MgZnPbSnSe4 (P2/m)

This crystal was modelled from Mg2PbSnS4 (P2/m; itself made from PbS by substitution) by replacing 50% of the Mg by Zn in an ordered pattern, then replacing S by Se.

How was it computed?
The geometry is from r2SCAN (our DFT code, 500 eV cutoff) under symmetry constraints. Values from PBEsol (our DFT code) and the machine-learned potential SevenNet-l3i5 follow a separate relaxation.

Computing times, on virtual CPUs of a shared Intel Xeon server
Method | k-points | One run
r2SCAN (our DFT code) | 6×10×6 | 3.1 min on 4 CPUs
r2SCAN (VASP) | 6×10×6 | not given
PBEsol (our DFT code) | 6×10×6 | 2.1 min on 4 CPUs
HSE06 (our DFT code) | 3×6×3 | 2.3 min on 4 CPUs
SevenNet-l3i5 | n/a | 1.7 s on 1 CPU
One run is the wall time to compute the 8-atom cell from scratch, at fixed geometry with those k-points, plus any analysis of its bands, orbitals and charges, which differs between methods.

What does the calculation predict?
Property | r2SCAN | PBEsol | SevenNet-l3i5
Formation energy (eV/atom) | −0.717 | −0.620 | −0.615
Volume per atom (Å³) | 23.96 | 23.29 | 24.41
Bulk modulus (GPa) | n/a | 62 | 56
Shear modulus (GPa) | n/a | 27 | 18
Debye temperature from elasticity (K) | n/a | 237 | 195
Highest TO phonon at Γ (cm⁻¹) | n/a | 216 | 193

It has no band gap in r2SCAN.

What is known of its stability?
At 0 K, PBEsol finds no imaginary vibration at the zone centre, though SevenNet-l3i5 finds it unstable, with imaginary vibration at the zone centre (down to 47i cm⁻¹).

Where are the atoms?
The crystal is monoclinic (P2/m). Its primitive cell in extended XYZ format, in Å:
8
Lattice="0 7.1425 -0.005 -4.0424 0 0 0 -2.3088 6.6399" pbc="T T T"
Zn 0 0 0
Mg -2.021 -1.154 3.32
Se 0 -0.165 4.945
Se -2.021 0.98 1.527
Se -2.021 3.853 5.108
Se 0 4.999 1.69
Sn -2.021 3.571 -0.002
Pb 0 2.417 3.317

Mg has 6 Se at 2.78 to 2.79 Å; Zn has 6 Se at 2.72 to 2.73 Å; Sn has 6 Se at 3.00 to 3.01 Å.